Crystal record: La8As3PSe4 (C2)

La8As3PSe4 was modelled from La2AsSe (Pmmn) by rearranging the As and Se atoms into a pattern of space group C2/c, then replacing 25% of the As by P in an ordered pattern.

r2SCAN: meta-GGA DFT, gave the structure
HSE06: hybrid DFT, at the r2SCAN geometry
PBEsol: plane-wave DFT, relaxed for itself

Computing times, on virtual CPUs of a shared AMD EPYC server
Method | k-points | One run
r2SCAN | 5×5×5 | 2.6 min on 4 CPUs
PBEsol | 5×5×5 | 2.4 min on 2 CPUs
HSE06 | 5×5×5 | 1.9 min on 16 CPUs
One run is the wall time to compute the 16-atom cell from scratch, at fixed geometry with those k-points, plus any analysis of its bands, orbitals and charges, which differs between methods.

The formation energy's elemental references include orthorhombic P. HSE06 tends to make a metal's bands too wide and its moments too large, so a GGA is often nearer to measurement. The density of states is a broadened average over interpolated bands, and can be 20% or more from the value at the Fermi level itself. The k-mesh alone can make changes of about 3% in the density of states, so its trend here is hardly resolved.

The crystal is monoclinic, C2 (No. 5), with a = 8.682 Å, b = 17.344 Å, c = 7.517 Å, β = 125.2°. Its sites are P 2b (0, 0.6871, 1/2); Se 2b (0, 0.1856, 1/2), 2a (0, 0.8120, 0), 2b (0, 0.9379, 1/2), 2a (0, 0.0606, 0); As 2a (0, 0.3104, 0), 2b (0, 0.4346, 1/2), 2a (0, 0.5622, 0); La 4c (0.257, 0.1863, 0.014), 4c (0.250, 0.3096, 0.493), 4c (0.261, 0.9363, 0.007), 4c (0.263, 0.0631, 0.507).

At 0 K, the machine-learned potential PET-OMAD-S finds no imaginary vibration in a supercell of 64 atoms.

Property | r2SCAN | HSE06 | PBEsol
Formation energy (eV/atom) | −2.111 | n/a | −1.840
Volume per atom (Å³) | 28.90 | n/a | 27.69
Density of states within 0.4 eV of E_F (states/eV per atom) | 0.41 | 0.33 | 0.42

It has no band gap in r2SCAN. It has none in HSE06 either.